Relaxed structures: CaPt2In

In CaPt2In, one Ca atom in 8 was replaced by Zr or Cd. All runs used one cell of 32 atoms, in which the atoms and the lattice relaxed.

CaPt2In (P63/mmc), relaxed in PBEsol:
{"group": "P6_3/mmc", "cell": {"a": 4.548, "c": 8.87}, "sites": [["Ca", "2d", "1/3", "2/3", 0.75], ["In", "2a", 0, 0, 0], ["Pt", "4f", "1/3", "2/3", 0.0878]]}

CaPt2In (P63/mmc), relaxed in r2SCAN+D3(BJ)-ATM:
{"group": "P6_3/mmc", "cell": {"a": 4.552, "c": 8.952}, "sites": [["Ca", "2c", "1/3", "2/3", 0.25], ["In", "2a", 0, 0, 0], ["Pt", "4f", "1/3", "2/3", 0.5881]]}

CaPt2In (P63/mmc), relaxed in HSE06:
{"group": "P6_3/mmc", "cell": {"a": 4.584, "c": 9.034}, "sites": [["Ca", "2c", "1/3", "2/3", 0.25], ["In", "2a", 0, 0, 0], ["Pt", "4f", "1/3", "2/3", 0.5817]]}

Zr substituting for Ca in CaPt2In (P63/mmc), 1 in 8, relaxed in r2SCAN:
{"group": "P-6m2", "cell": {"a": 9.097, "c": 8.999}, "sites": [["Ca", "1e", "2/3", "1/3", 0], ["Ca", "3j", 0.1652, 0.3304, 0], ["Ca", "3k", 0.0004, 0.5002, 0.5], ["In", "2h", "1/3", "2/3", 0.2507], ["In", "6n", 0.3367, 0.1684, 0.2475], ["Pt", "2g", 0, 0, 0.1695], ["Pt", "2i", "2/3", "1/3", 0.3389], ["Pt", "6n", 0.0027, 0.5014, 0.1611], ["Pt", "6n", 0.1592, 0.3185, 0.3459], ["Zr", "1b", 0, 0, 0.5]]}

Zr substituting for Ca in CaPt2In (P63/mmc), 1 in 8, relaxed in PBEsol:
{"group": "P-6m2", "cell": {"a": 9.064, "c": 8.863}, "sites": [["Ca", "1b", 0, 0, 0.5], ["Ca", "3j", 0.3336, 0.1668, 0], ["Ca", "3k", 0.0023, 0.5012, 0.5], ["In", "2i", "2/3", "1/3", 0.248], ["In", "6n", 0.1651, 0.3301, 0.2527], ["Pt", "2g", 0, 0, 0.1611], ["Pt", "2h", "1/3", "2/3", 0.3311], ["Pt", "6n", 0.0137, 0.5068, 0.1553], ["Pt", "6n", 0.336, 0.168, 0.3388], ["Zr", "1c", "1/3", "2/3", 0]]}

Zr substituting for Ca in CaPt2In (P63/mmc), 1 in 8, relaxed in r2SCAN+D3(BJ)-ATM:
{"group": "P-6m2", "cell": {"a": 9.068, "c": 8.954}, "sites": [["Ca", "1a", 0, 0, 0], ["Ca", "3j", 0.5012, 0.0024, 0], ["Ca", "3k", 0.1668, 0.3337, 0.5], ["In", "2h", "1/3", "2/3", 0.2509], ["In", "6n", 0.3303, 0.1651, 0.247], ["Pt", "2g", 0, 0, 0.3392], ["Pt", "2i", "2/3", "1/3", 0.1672], ["Pt", "6n", 0.168, 0.336, 0.161], ["Pt", "6n", 0.5071, 0.0142, 0.3456], ["Zr", "1f", "2/3", "1/3", 0.5]]}

Zr substituting for Ca in CaPt2In (P63/mmc), 1 in 8, relaxed in HSE06:
{"group": "P-6m2", "cell": {"a": 9.135, "c": 8.996}, "sites": [["Ca", "1a", 0, 0, 0], ["Ca", "3j", 0.5015, 0.0029, 0], ["Ca", "3k", 0.1659, 0.3319, 0.5], ["In", "2h", "1/3", "2/3", 0.2504], ["In", "6n", 0.3304, 0.1652, 0.2485], ["Pt", "2g", 0, 0, 0.3304], ["Pt", "2i", "2/3", "1/3", 0.1783], ["Pt", "6n", 0.1681, 0.3362, 0.1654], ["Pt", "6n", 0.5073, 0.0145, 0.3446], ["Zr", "1f", "2/3", "1/3", 0.5]]}

Cd substituting for Ca in CaPt2In (P63/mmc), 1 in 8, relaxed in r2SCAN:
{"group": "P-6m2", "cell": {"a": 9.112, "c": 8.939}, "sites": [["Ca", "1f", "2/3", "1/3", 0.5], ["Ca", "3j", 0.0009, 0.5004, 0], ["Ca", "3k", 0.1651, 0.3302, 0.5], ["Cd", "1a", 0, 0, 0], ["In", "2h", "1/3", "2/3", 0.2473], ["In", "6n", 0.3351, 0.1676, 0.2497], ["Pt", "2g", 0, 0, 0.3303], ["Pt", "2i", "2/3", "1/3", 0.1614], ["Pt", "6n", 0.0012, 0.5006, 0.3388], ["Pt", "6n", 0.1639, 0.3278, 0.1581]]}

Cd substituting for Ca in CaPt2In (P63/mmc), 1 in 8, relaxed in PBEsol:
{"group": "P-6m2", "cell": {"a": 9.081, "c": 8.806}, "sites": [["Ca", "1e", "2/3", "1/3", 0], ["Ca", "3j", 0.1654, 0.3308, 0], ["Ca", "3k", 0.001, 0.5005, 0.5], ["Cd", "1b", 0, 0, 0.5], ["In", "2h", "1/3", "2/3", 0.2532], ["In", "6n", 0.3351, 0.1676, 0.2499], ["Pt", "2g", 0, 0, 0.1689], ["Pt", "2i", "2/3", "1/3", 0.3387], ["Pt", "6n", 0.0013, 0.5006, 0.1615], ["Pt", "6n", 0.1639, 0.3277, 0.341]]}

Cd substituting for Ca in CaPt2In (P63/mmc), 1 in 8, relaxed in r2SCAN+D3(BJ)-ATM:
{"group": "P-6m2", "cell": {"a": 9.086, "c": 8.891}, "sites": [["Ca", "1e", "2/3", "1/3", 0], ["Ca", "3j", 0.1654, 0.3308, 0], ["Ca", "3k", 0.0009, 0.5004, 0.5], ["Cd", "1b", 0, 0, 0.5], ["In", "2h", "1/3", "2/3", 0.253], ["In", "6n", 0.3351, 0.1675, 0.2496], ["Pt", "2g", 0, 0, 0.1682], ["Pt", "2i", "2/3", "1/3", 0.3393], ["Pt", "6n", 0.0013, 0.5006, 0.1608], ["Pt", "6n", 0.1638, 0.3277, 0.3419]]}

Cd substituting for Ca in CaPt2In (P63/mmc), 1 in 8, relaxed in HSE06:
{"group": "P-6m2", "cell": {"a": 9.151, "c": 8.941}, "sites": [["Ca", "1f", "2/3", "1/3", 0.5], ["Ca", "3j", 0.0002, 0.5001, 0], ["Ca", "3k", 0.1651, 0.3302, 0.5], ["Cd", "1a", 0, 0, 0], ["In", "2h", "1/3", "2/3", 0.2471], ["In", "6n", 0.3346, 0.1673, 0.2492], ["Pt", "2g", 0, 0, 0.3247], ["Pt", "2i", "2/3", "1/3", 0.1671], ["Pt", "6n", 0.0011, 0.5006, 0.334], ["Pt", "6n", 0.1645, 0.3289, 0.1622]]}
